Relaxed structures: CaCo2SnO6

Hydrostatic pressure was applied to CaCo2SnO6. The atoms and the lattice relaxed at each pressure.

CaCo2SnO6 (R32), at 3 GPa, relaxed in PBEsol (VASP):
{"group": "R32", "cell": {"a": 5.245, "c": 12.152}, "sites": [["Ca", "3b", 0, 0, 0.5], ["Co", "6c", 0, 0, 0.2486], ["O", "9d", 0, 0.3937, 0], ["O", "9e", 0, 0.5868, 0.5], ["Sn", "3a", 0, 0, 0]]}

CaCo2SnO6 (R32), at 6 GPa, relaxed in PBEsol (VASP):
{"group": "R32", "cell": {"a": 5.229, "c": 12.058}, "sites": [["Ca", "3b", 0, 0, 0.5], ["Co", "6c", 0, 0, 0.2488], ["O", "9d", 0, 0.3938, 0], ["O", "9e", 0, 0.5871, 0.5], ["Sn", "3a", 0, 0, 0]]}

CaCo2SnO6 (R32), at 9 GPa, relaxed in PBEsol (VASP):
{"group": "R32", "cell": {"a": 5.214, "c": 11.969}, "sites": [["Ca", "3b", 0, 0, 0.5], ["Co", "6c", 0, 0, 0.2489], ["O", "9d", 0, 0.3939, 0], ["O", "9e", 0, 0.5874, 0.5], ["Sn", "3a", 0, 0, 0]]}
